Relaxed structures: RbTlBi2O4

A uniaxial stress strained RbTlBi2O4 along [100]. Positive strain is tensile. Indices refer to the conventional cell of the ordered crystal (C2). The atoms and the rest of the lattice relaxed, so that the only stress is the imposed one.

RbTlBi2O4 (C2), relaxed in PBE (GPAW) (doubtful):
{"group": "C2", "cell": {"a": 7.818, "b": 10.11, "c": 5.905, "beta": 126.09}, "sites": [["Bi", "2a", 0, 0.0857, 0], ["Bi", "2b", 0, 0.9104, 0.5], ["O", "4c", 0.2007, 0.9579, 0.9727], ["O", "4c", 0.2076, 0.0325, 0.4712], ["Rb", "2a", 0, 0.6459, 0], ["Tl", "2b", 0, 0.3771, 0.5]]}

RbTlBi2O4 (C2), -2% uniaxial strain along [100], relaxed in PBE (GPAW) (doubtful):
{"group": "C2", "cell": {"a": 7.662, "b": 10.298, "c": 5.883, "beta": 125.68}, "sites": [["Bi", "2a", 0, 0.0842, 0], ["Bi", "2b", 0, 0.9112, 0.5], ["O", "4c", 0.2027, 0.9579, 0.9715], ["O", "4c", 0.2105, 0.0324, 0.4709], ["Rb", "2a", 0, 0.6462, 0], ["Tl", "2b", 0, 0.3777, 0.5]]}

RbTlBi2O4 (C2), -1% uniaxial strain along [100], relaxed in PBE (GPAW) (doubtful):
{"group": "C2", "cell": {"a": 7.74, "b": 10.2, "c": 5.894, "beta": 125.88}, "sites": [["Bi", "2a", 0, 0.085, 0], ["Bi", "2b", 0, 0.9108, 0.5], ["O", "4c", 0.2017, 0.9579, 0.972], ["O", "4c", 0.209, 0.0325, 0.471], ["Rb", "2a", 0, 0.6461, 0], ["Tl", "2b", 0, 0.3774, 0.5]]}

RbTlBi2O4 (C2), +1% uniaxial strain along [100], relaxed in PBE (GPAW) (doubtful):
{"group": "C2", "cell": {"a": 7.897, "b": 10.019, "c": 5.916, "beta": 126.3}, "sites": [["Bi", "2a", 0, 0.0864, 0], ["Bi", "2b", 0, 0.91, 0.5], ["O", "4c", 0.1997, 0.9579, 0.9733], ["O", "4c", 0.2062, 0.0326, 0.4713], ["Rb", "2a", 0, 0.6458, 0], ["Tl", "2b", 0, 0.3768, 0.5]]}

RbTlBi2O4 (C2), +2% uniaxial strain along [100], relaxed in PBE (GPAW) (doubtful):
{"group": "C2", "cell": {"a": 7.975, "b": 9.911, "c": 5.929, "beta": 126.47}, "sites": [["Bi", "2a", 0, 0.0871, 0], ["Bi", "2b", 0, 0.9095, 0.5], ["O", "4c", 0.1985, 0.9576, 0.9739], ["O", "4c", 0.2045, 0.0329, 0.4715], ["Rb", "2a", 0, 0.6457, 0], ["Tl", "2b", 0, 0.3765, 0.5]]}

RbTlBi2O4 (C2), +2% uniaxial strain along [100], other dimensions held, relaxed in PBE (GPAW) (doubtful):
{"group": "C2", "cell": {"a": 7.975, "b": 10.112, "c": 5.946, "beta": 126.63}, "sites": [["Bi", "2a", 0, 0.0849, 0], ["Bi", "2b", 0, 0.9114, 0.5], ["O", "4c", 0.1993, 0.9588, 0.974], ["O", "4c", 0.2051, 0.0319, 0.4716], ["Rb", "2a", 0, 0.644, 0], ["Tl", "2b", 0, 0.3783, 0.5]]}
